Relaxed structures: WGe2

In WGe2, one Ge atom in 18 was replaced by Zn, In or Sb. All runs used one cell of 27 atoms, in which the atoms and the lattice relaxed.

Zn substituting for Ge in WGe2 (I4/mmm), 1 in 18, relaxed in r2SCAN:
{"group": "I4mm", "cell": {"a": 9.945, "c": 8.207}, "sites": [["Ge", "2a", 0, 0, 0.0186], ["Ge", "8c", 0.1633, 0.1633, 0.5022], ["Ge", "8c", 0.1663, 0.1663, 0.8304], ["Ge", "8d", 0, 0.3307, 0.3282], ["Ge", "8d", 0, 0.3341, 0.0029], ["W", "2a", 0, 0, 0.6736], ["W", "8c", 0.1705, 0.1705, 0.163], ["W", "8d", 0, 0.3344, 0.6667], ["Zn", "2a", 0, 0, 0.3345]]}

Zn substituting for Ge in WGe2 (I4/mmm), 1 in 18, relaxed in PBEsol:
{"group": "I4mm", "cell": {"a": 9.896, "c": 8.202}, "sites": [["Ge", "2a", 0, 0, 0.0176], ["Ge", "8c", 0.1632, 0.1632, 0.5017], ["Ge", "8c", 0.1664, 0.1664, 0.8308], ["Ge", "8d", 0, 0.331, 0.3286], ["Ge", "8d", 0, 0.334, 0.0026], ["W", "2a", 0, 0, 0.6732], ["W", "8c", 0.1703, 0.1703, 0.1633], ["W", "8d", 0, 0.3344, 0.6668], ["Zn", "2a", 0, 0, 0.334]]}

Zn substituting for Ge in WGe2 (I4/mmm), 1 in 18, relaxed in HSE06:
{"group": "I4mm", "cell": {"a": 9.917, "c": 8.199}, "sites": [["Ge", "2a", 0, 0, 0.0175], ["Ge", "8c", 0.1636, 0.1636, 0.5025], ["Ge", "8c", 0.1664, 0.1664, 0.8306], ["Ge", "8d", 0, 0.3306, 0.3283], ["Ge", "8d", 0, 0.3342, 0.0027], ["W", "2a", 0, 0, 0.6741], ["W", "8c", 0.1705, 0.1705, 0.1628], ["W", "8d", 0, 0.3345, 0.6667], ["Zn", "2a", 0, 0, 0.3345]]}

In substituting for Ge in WGe2 (I4/mmm), 1 in 18, relaxed in r2SCAN:
{"group": "I4mm", "cell": {"a": 10.006, "c": 8.252}, "sites": [["Ge", "2a", 0, 0, 0.008], ["Ge", "8c", 0.1667, 0.1667, 0.8298], ["Ge", "8c", 0.168, 0.168, 0.507], ["Ge", "8d", 0, 0.3319, 0.3273], ["Ge", "8d", 0, 0.3345, 0.0029], ["In", "2a", 0, 0, 0.3369], ["W", "2a", 0, 0, 0.6776], ["W", "8c", 0.1709, 0.1709, 0.1609], ["W", "8d", 0, 0.3345, 0.6665]]}

In substituting for Ge in WGe2 (I4/mmm), 1 in 18, relaxed in PBEsol:
{"group": "I4mm", "cell": {"a": 9.954, "c": 8.252}, "sites": [["Ge", "2a", 0, 0, 0.0075], ["Ge", "8c", 0.1667, 0.1667, 0.8303], ["Ge", "8c", 0.1678, 0.1678, 0.5063], ["Ge", "8d", 0, 0.332, 0.3278], ["Ge", "8d", 0, 0.3344, 0.0025], ["In", "2a", 0, 0, 0.3365], ["W", "2a", 0, 0, 0.677], ["W", "8c", 0.1709, 0.1709, 0.1612], ["W", "8d", 0, 0.3345, 0.6666]]}

In substituting for Ge in WGe2 (I4/mmm), 1 in 18, relaxed in HSE06:
{"group": "I4mm", "cell": {"a": 9.977, "c": 8.237}, "sites": [["Ge", "2a", 0, 0, 0.0078], ["Ge", "8c", 0.1666, 0.1666, 0.8298], ["Ge", "8c", 0.1681, 0.1681, 0.5069], ["Ge", "8d", 0, 0.332, 0.3274], ["Ge", "8d", 0, 0.3345, 0.0028], ["In", "2a", 0, 0, 0.3368], ["W", "2a", 0, 0, 0.6776], ["W", "8c", 0.1708, 0.1708, 0.161], ["W", "8d", 0, 0.3345, 0.6665]]}

Sb substituting for Ge in WGe2 (I4/mmm), 1 in 18, relaxed in r2SCAN:
{"group": "I4mm", "cell": {"a": 10.019, "c": 8.255}, "sites": [["Ge", "2a", 0, 0, 0.9977], ["Ge", "8c", 0.1667, 0.1667, 0.829], ["Ge", "8c", 0.1704, 0.1704, 0.5079], ["Ge", "8d", 0, 0.3339, 0.0039], ["Ge", "8d", 0, 0.3346, 0.3283], ["Sb", "2a", 0, 0, 0.3333], ["W", "2a", 0, 0, 0.6701], ["W", "8c", 0.168, 0.168, 0.1644], ["W", "8d", 0, 0.3334, 0.6662]]}

Sb substituting for Ge in WGe2 (I4/mmm), 1 in 18, relaxed in PBEsol:
{"group": "I4mm", "cell": {"a": 9.964, "c": 8.261}, "sites": [["Ge", "2a", 0, 0, 0.9977], ["Ge", "8c", 0.1667, 0.1667, 0.8294], ["Ge", "8c", 0.1704, 0.1704, 0.5074], ["Ge", "8d", 0, 0.3339, 0.0034], ["Ge", "8d", 0, 0.3345, 0.3288], ["Sb", "2a", 0, 0, 0.3337], ["W", "2a", 0, 0, 0.6699], ["W", "8c", 0.1679, 0.1679, 0.1644], ["W", "8d", 0, 0.3334, 0.6663]]}

Sb substituting for Ge in WGe2 (I4/mmm), 1 in 18, relaxed in HSE06:
{"group": "I4mm", "cell": {"a": 9.991, "c": 8.233}, "sites": [["Ge", "2a", 0, 0, 0.9979], ["Ge", "8c", 0.1666, 0.1666, 0.8289], ["Ge", "8c", 0.1704, 0.1704, 0.5076], ["Ge", "8d", 0, 0.3338, 0.0039], ["Ge", "8d", 0, 0.3346, 0.3284], ["Sb", "2a", 0, 0, 0.3333], ["W", "2a", 0, 0, 0.6699], ["W", "8c", 0.1678, 0.1678, 0.1647], ["W", "8d", 0, 0.3334, 0.6661]]}
